Zr2Mn2GaGeC2 (P-6m2)

Zr2Mn2GaGeC2 was derived from VMnGaC (P-6m2) by replacing V by Zr, then making a 1 + 1 superlattice of Ga and Ge (0001) planes (on the ordered crystal's own axes).

How was it computed?
The geometry is from PBEsol (GPAW, 550 eV cutoff) under symmetry constraints. Single-point runs followed with MS1 (VASP). Values from the machine-learned potential PET-OMat-S and r2SCAN (VASP) follow a separate relaxation.

Computing times, on virtual CPUs of a shared AMD EPYC server
Method | k-points | One run
PBEsol (GPAW) | 15×15×3 | 2 min on 8 CPUs
MS1 (VASP) | 15×15×3 | not given
r2SCAN (VASP) | 15×15×3 | not given
PET-OMat-S | n/a | under 1 s on 1 CPU
PBEsol+DMFT (w2dynamics) | 12×12×4 | not given
One run is the wall time to compute the 8-atom cell from scratch, at fixed geometry with those k-points, plus any analysis of its bands, orbitals and charges, which differs between methods. DMFT's k-points and times are for primitive cells, which can have fewer atoms, and one run covers its bands and all the iterations of its loop.

The formation energy's elemental references include diamond-cubic C and antiferromagnetic fcc Mn. MS1 is a meta-GGA “made simple”, with one fitted parameter. The density of states is a broadened average over interpolated bands, and can be 20% or more from the value at the Fermi level itself. The spins were started parallel, and another order may lie lower.

Where are the atoms?
The crystal is hexagonal (P-6m2). Its primitive cell in extended XYZ format, in Å:
8
Lattice="3.1554 0 0 -1.5777 2.7326 0 0 0 12.4767" pbc="T T T"
C 0 1.822 2.593
C 0 1.822 9.884
Zr 0 0 3.928
Zr 0 0 8.548
Mn 1.578 0.911 1.773
Mn 1.578 0.911 10.704
Ge 0 0 0
Ga 1.578 0.911 6.238

What does the calculation predict?
Property | Method and value
Formation energy (eV/atom) | PBEsol gives −0.408, PET-OMat-S gives −0.381
Spin moment per atom (μB) | PBEsol gives 0.32, MS1 gives 0.36, r2SCAN gives 0.76
Volume per atom (Å³) | PBEsol gives 13.45, PET-OMat-S gives 13.90
Bulk modulus (GPa) | PET-OMat-S gives 135
Density of states within 0.4 eV of E_F (states/eV per atom) | PBEsol gives 0.53, MS1 gives 0.38, r2SCAN gives 0.45

It has no band gap in PBEsol, and the states at the Fermi level are mainly Mn d and Zr d. Dynamical mean-field theory (PBEsol+DMFT in w2dynamics; U = 6 eV and J = 0.76 eV on Mn d) describes the paramagnet at 600 K. Such results depend on U and J. The paramagnet is a metal whose quasiparticles are damped, so its mass enhancement is rough. It has a mass enhancement of 2.1 and unscreened d moments of up to 1.0 μB.

What is known of its stability?
At 0 K, PET-OMat-S finds no imaginary vibration in a supercell of 32 atoms.